Computed properties of Ba5Zn4Ga (P4/mmm)

The starting structure is a calculated one from the Alexandria database (agm003644443).

Structure relaxed by r2SCAN in our DFT code. Also run on that structure: the hybrid HSE06 (our DFT code). Relaxed separately: PBEsol (our DFT code) and the machine-learned potential MACE-MPA-0.

Computing times, on virtual CPUs of a shared Intel Xeon server
Method | k-points | One run
r2SCAN (our DFT code) | 8×8×2 | 1.8 min on 2 CPUs
r2SCAN (GPAW) | 8×8×2 | not given
PBEsol (our DFT code) | 8×8×2 | 2 min on 1 CPU
HSE06 (our DFT code) | 8×8×2 | 87 s on 8 CPUs
HISS (our DFT code) | 8×8×2 | 2.1 min on 8 CPUs
MACE-MPA-0 | n/a | under 1 s on 1 CPU
One run is the wall time to compute the 10-atom cell from scratch, at fixed geometry with those k-points, plus any analysis of its bands, orbitals and charges, which differs between methods.

HSE06 tends to make a metal's bands too wide and its moments too large, so a GGA is often nearer to measurement. The density of states is a broadened average over interpolated bands, and can be 20% or more from the value at the Fermi level itself.

Property | r2SCAN | HSE06 | PBEsol | MACE-MPA-0
Formation energy (eV/atom) | −0.201 | n/a | −0.174 | −0.199
Volume per atom (Å³) | 33.93 | n/a | 31.77 | 34.55
Bulk modulus (GPa) | n/a | n/a | 25 | 27
Density of states at E_F (states/eV per atom) | 0.70 | 0.59 | 0.71 | n/a
Shear modulus (GPa) | n/a | n/a | 18 | 18
Debye temperature from elasticity (K) | n/a | n/a | 190 | 192
Highest phonon at Γ (cm⁻¹) | n/a | n/a | 110 | 104

It has no band gap in r2SCAN. It has none in HSE06 or HISS either.

At 0 K, PBEsol finds no imaginary vibration at the zone centre.

The crystal is tetragonal (P4/mmm). Its primitive cell in extended XYZ format, in Å:
10
Lattice="4.0756 0 0 0 4.0756 0 0 0 20.4271" pbc="T T T"
Zn 2.038 2.038 2.017
Zn 2.038 2.038 18.41
Zn 2.038 2.038 6.146
Zn 2.038 2.038 14.281
Ga 2.038 2.038 10.214
Ba 0 0 0
Ba 0 0 4.095
Ba 0 0 16.332
Ba 0 0 8.203
Ba 0 0 12.224